Computed properties of K2NaNF6 (Fm-3m)

This crystal was derived from Cs2NaNF6 (Fm-3m) by replacing Cs by K.

How was it computed?
HSE06: hybrid DFT (our DFT code), gave the structure
G0W0@PBE: many-body GW (ABINIT), at the HSE06 geometry
r2SCAN: meta-GGA DFT (our DFT code), relaxed for itself

Computing times, on virtual CPUs of a shared AMD EPYC server
Method | k-points | One run
HSE06 (our DFT code) | 5×5×5 | 28 s on 2 CPUs
HSE06 (VASP) | 3×3×3 | not given
r2SCAN (our DFT code) | 5×5×5 | 11 s on 1 CPU
r2SCAN+D3(BJ) (our DFT code) | 5×5×5 | 7.9 s on 1 CPU
CAM-B3LYP (our DFT code) | 3×3×3 | 24 s on 1 CPU
G0W0@PBE (ABINIT) | 2×2×2 | not given
evGW0@r2SCAN (VASP) | 4×4×4 | not given
RPA@r2SCAN (VASP) | n/a | not given
evGW0+BSE (VASP) | 4×4×4 | not given
One run is the wall time to compute the 10-atom cell from scratch, at fixed geometry with those k-points, plus any analysis of its bands, orbitals and charges, which differs between methods. Semilocal runs correct the energies, forces and stresses of HSE06 (VASP) for a coarse k-mesh, and a single run's time leaves them out. The time of a method with +BSE in its name includes its semilocal bands and screening, but not the run whose gap it borrows. The RPA's time for a cell covers about twenty starts of its program, on the primitive cell and several k-meshes, which count as one run.

A machine-learned potential finds that this structure, once disturbed, distorts and gains at least 102 meV per atom. The G0W0@PBE gap is rough, as its k-mesh is coarse.

Where are the atoms?
Cubic, Fm-3m (No. 225), with a = 8.097 Å
N 4a (0, 0, 0)
F 24e (0, 0, 0.221)
Na 4b (0, 0, 1/2)
K 8c (1/4, 1/4, 1/4)

Na has 6 F at 2.26 Å; N has 6 F at 1.79 Å.

What does the calculation predict?
Band gap (eV): HSE06 gives 4.29, G0W0@PBE gives 5.75, r2SCAN gives 3.24
Formation energy (eV/atom): HSE06 gives −1.479, r2SCAN gives −1.722
Volume per atom (Å³): HSE06 gives 13.27, r2SCAN gives 12.98
Harmonic-mean electron mass (m_e): HSE06 gives 1.379, r2SCAN gives 1.524
Harmonic-mean hole mass (m_e): HSE06 gives 6.25

In HSE06 the gap is indirect. The self-consistent evGW0@r2SCAN in the program VASP gives a band gap of 6.22 eV. AK13 in the program VASP disagrees on the harmonic-mean electron mass, giving 2.831 m_e. CAM-B3LYP typically makes a semiconductor's gap 2.5 eV too wide. The hybrid CAM-B3LYP in our DFT code disagrees on the band gap, giving 7.25 eV. Excitons were added by the Bethe-Salpeter equation (evGW0+BSE, in VASP), on PBEsol bands moved rigidly to the gap of evGW0@r2SCAN. In tests, such excitons' binding energies lay up to 35% above those of published calculations. The ions are held still. In a polar crystal their screening weakens the real binding, at times severalfold if it is well under 1 eV. The equation's k-mesh and limited bands can put its refractive index 5% off, or 10% near the absorption edge. Too narrow a borrowed gap puts the excitons too low by as much, and an index too high. In evGW0+BSE, the lowest direct exciton's binding energy is 2.50 eV, the lowest bright exciton's energy is 4.32 eV and the mean refractive index at 589 nm is 1.68. The binding energy counts from the smallest direct gap, and that exciton is dark or weak.

What is known of its stability?
At 0 K, PBEsol in the program GPAW finds no imaginary vibration at the zone centre. The RPA's numerical error is about 5 meV per atom in a crystal with a clear gap and 15 in one without, or at times three times that, so it doesn't resolve smaller differences. In RPA@r2SCAN (VASP), at the HSE06 geometry, this crystal's formation energy from the elements is −1.604 eV/atom.